Relaxed structures: Se2S

Hydrostatic pressure was applied to Se2S. The atoms and the lattice relaxed at each pressure.

Se2S (P21), relaxed in rev-vdW-DF2 (VASP):
{"group": "P2_1", "cell": {"a": 3.919, "b": 8.177, "c": 4.804, "beta": 90.08}, "sites": [["S", "2a", 0.0151, 0.1906, 0.8825], ["Se", "2a", 0.0012, 0.9866, 0.5671], ["Se", "2a", 0.386, 0.0961, 0.2149]]}

Se2S (P21), relaxed in LDA (SIESTA) (doubtful: it relaxed to a cell whose proportions differ from the given one's by over 8%):
{"group": "P2_1", "cell": {"a": 3.671, "b": 7.855, "c": 4.696, "beta": 90.19}, "sites": [["S", "2a", 0.0037, 0.2994, 0.8746], ["Se", "2a", 0.0149, 0.5238, 0.5637], ["Se", "2a", 0.4426, 0.9035, 0.7902]]}

Se2S (P21), at 2 GPa, relaxed in r2SCAN+D3(BJ) (VASP):
{"group": "P2_1", "cell": {"a": 3.888, "b": 7.864, "c": 4.732, "beta": 90.91}, "sites": [["S", "2a", 0.0467, 0.8072, 0.1099], ["Se", "2a", 0.0204, 0.0144, 0.4248], ["Se", "2a", 0.402, 0.9051, 0.7808]]}

Se2S (P21), at 2 GPa, relaxed in rev-vdW-DF2 (VASP):
{"group": "P2_1", "cell": {"a": 3.763, "b": 7.838, "c": 4.753, "beta": 90.14}, "sites": [["S", "2a", 0.0205, 0.8035, 0.1159], ["Se", "2a", 0.0031, 0.019, 0.429], ["Se", "2a", 0.4168, 0.9042, 0.7818]]}

Se2S (P21), at 2 GPa, relaxed in HSE06+D3 (VASP):
{"group": "P2_1", "cell": {"a": 3.983, "b": 8.011, "c": 4.676, "beta": 90.5}, "sites": [["S", "2a", 0.0324, 0.8103, 0.1117], ["Se", "2a", 0.0144, 0.0121, 0.4296], ["Se", "2a", 0.3801, 0.9043, 0.7831]]}

Se2S (P21), at 4 GPa, relaxed in r2SCAN+D3(BJ) (VASP):
{"group": "P2_1", "cell": {"a": 3.769, "b": 7.661, "c": 4.698, "beta": 91.09}, "sites": [["S", "2a", 0.0469, 0.8037, 0.1113], ["Se", "2a", 0.017, 0.0179, 0.4241], ["Se", "2a", 0.4169, 0.9051, 0.781]]}

Se2S (P21), at 4 GPa, relaxed in rev-vdW-DF2 (VASP):
{"group": "P2_1", "cell": {"a": 3.663, "b": 7.684, "c": 4.69, "beta": 90.14}, "sites": [["S", "2a", 0.0165, 0.7993, 0.1169], ["Se", "2a", 0.0007, 0.023, 0.4273], ["Se", "2a", 0.4391, 0.9044, 0.7801]]}

Se2S (P21), at 4 GPa, relaxed in HSE06+D3 (VASP):
{"group": "P2_1", "cell": {"a": 3.827, "b": 7.718, "c": 4.649, "beta": 90.84}, "sites": [["S", "2a", 0.039, 0.8056, 0.1114], ["Se", "2a", 0.0147, 0.0165, 0.4269], ["Se", "2a", 0.4009, 0.9046, 0.7822]]}

Se2S (P21), at 8 GPa, relaxed in r2SCAN+D3(BJ) (VASP):
{"group": "P2_1", "cell": {"a": 3.515, "b": 7.623, "c": 4.533, "beta": 90.02}, "sites": [["S", "2a", 0.0001, 0.7963, 0.1198], ["Se", "2a", 0, 0.5245, 0.5782], ["Se", "2a", 0.4994, 0.4059, 0.2239]]}

Se2S (P21), at 8 GPa, relaxed in rev-vdW-DF2 (VASP):
{"group": "P2_1", "cell": {"a": 3.533, "b": 7.572, "c": 4.545, "beta": 90.01}, "sites": [["S", "2a", 0.0002, 0.7079, 0.121], ["Se", "2a", 0, 0.9707, 0.5777], ["Se", "2a", 0.4999, 0.0947, 0.2229]]}

Se2S (P21), at 8 GPa, relaxed in LDA (SIESTA):
{"group": "P2_1", "cell": {"a": 3.518, "b": 7.405, "c": 4.53, "beta": 90.07}, "sites": [["S", "2a", 0.0008, 0.7871, 0.1155], ["Se", "2a", 0, 0.5346, 0.5853], ["Se", "2a", 0.4985, 0.405, 0.2259]]}
